Relaxed structures: HfNb2TiO8

One point defect at a time was put into HfNb2TiO8: O vacancy (site 1 of 8); Nb vacancy (site 1 of 2); Nb vacancy (site 2 of 2). The perfect cell has 24 atoms. Its lattice was held, and the atoms relaxed.

HfNb2TiO8 (Pm), relaxed in r2SCAN:
{"group": "Pm", "cell": {"a": 6.538, "b": 4.015, "c": 8.355, "beta": 90.02}, "sites": [["Hf", "1a", 0.0003, 0, 0.3486], ["Nb", "1a", 0.5003, 0, 0.1088], ["Nb", "1b", 0.9996, 0.5, 0.6611], ["O", "1a", 0.2431, 0, 0.2196], ["O", "1a", 0.4995, 0, 0.8732], ["O", "1a", 0.7579, 0, 0.2192], ["O", "1a", 0.9993, 0, 0.6031], ["O", "1b", 0.0006, 0.5, 0.4173], ["O", "1b", 0.2314, 0.5, 0.7814], ["O", "1b", 0.5004, 0.5, 0.1092], ["O", "1b", 0.7679, 0.5, 0.7814], ["Ti", "1b", 0.4998, 0.5, 0.8773]]}

HfNb2TiO8 (Pm), relaxed in r2SCAN+D3(BJ):
{"group": "Pm", "cell": {"a": 6.559, "b": 4.007, "c": 8.268, "beta": 90.02}, "sites": [["Hf", "1a", 0.0002, 0, 0.3475], ["Nb", "1a", 0.5001, 0, 0.1084], ["Nb", "1b", 0.9998, 0.5, 0.6625], ["O", "1a", 0.2425, 0, 0.2181], ["O", "1a", 0.4999, 0, 0.8704], ["O", "1a", 0.758, 0, 0.2178], ["O", "1a", 0.9999, 0, 0.6043], ["O", "1b", 0.0001, 0.5, 0.4165], ["O", "1b", 0.2305, 0.5, 0.784], ["O", "1b", 0.5001, 0.5, 0.1103], ["O", "1b", 0.769, 0.5, 0.7837], ["Ti", "1b", 0.4999, 0.5, 0.8764]]}

A neutral O vacancy (site 1 of 8) in HfNb2TiO8 (Pm), 24-atom cell, relaxed in r2SCAN:
23
Lattice="-6.5384 -4.0148 0.0006 6.5384 -4.0148 -0.0006 -0.0019 4.0148 8.3547" pbc="T T T"
O -3.268 -4.012 1.036
O 3.27 -4.017 1.036
Ti 3.272 -2.007 0.992
Ti -3.267 -2.007 1.146
O -1.438 -6.022 1.714
O 1.448 -2.007 1.725
O 1.557 -6.022 1.966
O -1.548 -2.007 1.956
Nb -0.041 -6.022 2.849
Nb 0.044 -2.007 2.849
O -0.001 -4.015 3.339
O -0.001 0 3.339
O 0.199 -2.007 4.891
O -0.203 2.007 4.89
Hf -0.004 -4.015 5.429
Hf -0.004 0 5.429
O -1.646 -3.801 6.432
O -4.903 -0.214 6.439
O -1.646 -0.213 6.432
O 1.635 0.214 6.438
Nb -3.273 -0.079 7.414
Nb 3.265 0.079 7.413
O 3.266 -2.007 7.652

A neutral O vacancy (site 1 of 8) in HfNb2TiO8 (Pm), 24-atom cell, relaxed in PBEsol:
23
Lattice="-6.5011 -3.9986 0.0008 6.5011 -3.9986 -0.0008 -0.0021 3.9986 8.3694" pbc="T T T"
O -3.248 -4.005 1.043
O 3.253 -3.992 1.042
Ti 3.253 -1.999 1.027
Ti -3.249 -1.999 1.09
O -1.446 -5.998 1.755
O 1.455 -1.999 1.763
O 1.543 -5.998 1.93
O -1.535 -1.999 1.924
Nb -0.025 -5.998 2.861
Nb 0.028 -1.999 2.862
O 0 -3.999 3.344
O 0 0 3.344
O 0.18 -1.999 4.898
O -0.186 1.999 4.897
Hf -0.004 -3.999 5.439
Hf -0.004 0 5.439
O -1.636 -3.796 6.458
O -4.877 -0.203 6.464
O -1.636 -0.203 6.458
O 1.624 0.203 6.464
Nb -3.255 -0.058 7.442
Nb 3.247 0.058 7.442
O 3.247 -1.999 7.584

A neutral O vacancy (site 1 of 8) in HfNb2TiO8 (Pm), 24-atom cell, relaxed in r2SCAN+D3(BJ):
23
Lattice="-6.5587 -4.0074 0.0007 6.5587 -4.0074 -0.0007 -0.002 4.0074 8.2683" pbc="T T T"
O -3.277 -4.006 1.047
O 3.282 -4.009 1.047
Ti 3.281 -2.004 0.996
Ti -3.277 -2.004 1.141
O -1.434 -6.011 1.671
O 1.439 -2.004 1.672
O 1.558 -6.011 1.933
O -1.552 -2.004 1.93
Nb -0.042 -6.011 2.808
Nb 0.046 -2.004 2.808
O 0.003 -4.008 3.297
O 0.003 0 3.297
O 0.211 -2.004 4.848
O -0.219 2.004 4.847
Hf -0.004 -4.008 5.382
Hf -0.004 0 5.382
O -1.651 -3.783 6.373
O -4.918 -0.226 6.377
O -1.651 -0.225 6.373
O 1.641 0.226 6.376
Nb -3.283 -0.083 7.34
Nb 3.276 0.083 7.339
O 3.275 -2.004 7.563

A neutral Nb vacancy (site 1 of 2) in HfNb2TiO8 (Pm), 24-atom cell, relaxed in r2SCAN:
23
Lattice="-6.5384 -4.0148 0.0006 6.5384 -4.0148 -0.0006 -0.0019 4.0148 8.3547" pbc="T T T"
O -3.147 -4.015 0.903
Ti 3.445 -2.196 1.043
Ti -3.094 -1.818 1.044
O 3.48 -4.015 1.239
O -1.316 -5.985 1.767
O -1.316 -2.044 1.767
O -4.783 -2.02 1.945
O 1.755 -1.995 1.944
Nb 0.164 -6.031 2.817
Nb 0.164 -1.999 2.817
O 0.123 0 3.235
O 0.136 -4.015 3.27
O 0.04 -1.99 4.813
O 0.04 1.99 4.813
Hf -0.091 -4.015 5.407
Hf -0.242 0 5.457
O -2.131 0 5.967
O 4.724 0 6.043
O -5.181 0 6.784
O 0.704 0 7.048
Nb -3.416 0 7.355
O 3.327 -2.072 7.663
O -3.211 -1.943 7.663

A neutral Nb vacancy (site 1 of 2) in HfNb2TiO8 (Pm), 24-atom cell, relaxed in PBEsol:
23
Lattice="-6.5011 -3.9986 0.0008 6.5011 -3.9986 -0.0008 -0.0021 3.9986 8.3694" pbc="T T T"
O -3.131 -3.999 0.915
Ti 3.428 -2.179 1.046
Ti -3.073 -1.82 1.047
O 3.462 -3.999 1.236
O -1.306 -5.958 1.772
O -1.306 -2.039 1.772
O -4.751 -2.01 1.952
O 1.75 -1.989 1.952
Nb 0.165 -6.005 2.831
Nb 0.165 -1.992 2.831
O 0.128 0 3.242
O 0.137 -3.999 3.278
O 0.038 -1.983 4.822
O 0.038 1.983 4.822
Hf -0.092 -3.999 5.413
Hf -0.248 0 5.453
O -2.129 0 5.986
O 4.681 0 6.033
O -5.167 0 6.807
O 0.724 0 7.026
Nb -3.403 0 7.377
O 3.31 -2.063 7.678
O -3.191 -1.935 7.679

A neutral Nb vacancy (site 1 of 2) in HfNb2TiO8 (Pm), 24-atom cell, relaxed in r2SCAN+D3(BJ):
23
Lattice="-6.5587 -4.0074 0.0007 6.5587 -4.0074 -0.0007 -0.002 4.0074 8.2683" pbc="T T T"
O -3.134 -4.007 0.894
Ti 3.474 -2.191 1.031
Ti -3.084 -1.816 1.032
O 3.512 -4.007 1.235
O -1.293 -5.974 1.723
O -1.293 -2.04 1.723
O -4.774 -2.017 1.929
O 1.784 -1.99 1.928
Nb 0.181 -6.02 2.78
Nb 0.181 -1.995 2.78
O 0.147 -4.007 3.235
O 0.137 0 3.196
O 0.034 -1.985 4.776
O 0.034 1.985 4.776
Hf -0.106 -4.007 5.367
Hf -0.27 0 5.415
O -2.177 0 5.851
O 4.726 0 5.997
O -5.214 0 6.739
O 0.609 0 7.045
Nb -3.435 0 7.265
O 3.332 -2.064 7.566
O -3.226 -1.943 7.566

A neutral Nb vacancy (site 2 of 2) in HfNb2TiO8 (Pm), 24-atom cell, relaxed in r2SCAN:
23
Lattice="-6.5384 -4.0148 0.0006 6.5384 -4.0148 -0.0006 -0.0019 4.0148 8.3547" pbc="T T T"
O 3.305 -4.083 0.833
O -3.234 -3.947 0.833
O -0.929 -2.007 0.876
Ti -2.667 -2.007 1.177
Ti 3.163 -2.007 1.386
O 1.553 -2.007 2.168
O 4.35 -2.007 2.585
Nb -0.298 -2.007 2.793
O -2.346 -2.007 2.909
O -0.14 -3.863 3.266
O -0.14 -0.152 3.266
O -0.182 -2.007 4.908
Hf -0.224 -4.083 5.229
Hf -0.224 0.068 5.229
O -0.181 2.007 5.239
O -2.013 -0.096 6.151
O 4.525 0.096 6.15
O 1.459 -3.961 6.358
O 1.459 -0.054 6.358
Nb -3.474 0.004 7.239
Nb 3.064 -0.004 7.239
O 3.156 -2.007 7.535
O -3.47 -2.007 7.685

A neutral Nb vacancy (site 2 of 2) in HfNb2TiO8 (Pm), 24-atom cell, relaxed in PBEsol:
23
Lattice="-6.5011 -3.9986 0.0008 6.5011 -3.9986 -0.0008 -0.0021 3.9986 8.3694" pbc="T T T"
O 3.285 -4.064 0.838
O -3.216 -3.933 0.839
O -0.917 -1.999 0.882
Ti -2.652 -1.999 1.175
Ti 3.14 -1.999 1.377
O 1.54 -1.999 2.179
O 4.337 -1.999 2.564
Nb -0.308 -1.999 2.802
O -2.345 -1.999 2.91
O -0.149 -3.852 3.273
O -0.149 -0.146 3.273
O -0.178 -1.999 4.915
Hf -0.22 -4.061 5.236
Hf -0.22 0.063 5.236
O -0.161 1.999 5.237
O -1.998 -0.09 6.166
O 4.503 0.09 6.166
O 1.45 -3.94 6.372
O 1.45 -0.058 6.372
Nb -3.453 0.004 7.262
Nb 3.048 -0.004 7.261
O 3.135 -1.999 7.555
O -3.45 -1.999 7.694

A neutral Nb vacancy (site 2 of 2) in HfNb2TiO8 (Pm), 24-atom cell, relaxed in r2SCAN+D3(BJ):
23
Lattice="-6.5587 -4.0074 0.0007 6.5587 -4.0074 -0.0007 -0.002 4.0074 8.2683" pbc="T T T"
O 3.317 -4.074 0.84
O -3.241 -3.941 0.841
O -0.937 -2.004 0.853
Ti -2.677 -2.004 1.181
Ti 3.193 -2.004 1.388
O 1.575 -2.004 2.164
O 4.396 -2.004 2.571
Nb -0.276 -2.004 2.746
O -2.341 -2.004 2.902
O -0.147 -3.866 3.209
O -0.147 -0.141 3.209
O -0.166 -2.004 4.856
Hf -0.236 -4.075 5.171
Hf -0.236 0.068 5.171
O -0.18 2.004 5.2
O -2.038 -0.097 6.067
O 4.521 0.097 6.066
O 1.453 -3.956 6.295
O 1.453 -0.051 6.295
Nb -3.494 0.005 7.16
Nb 3.064 -0.005 7.159
O 3.155 -2.004 7.454
O -3.479 -2.004 7.607
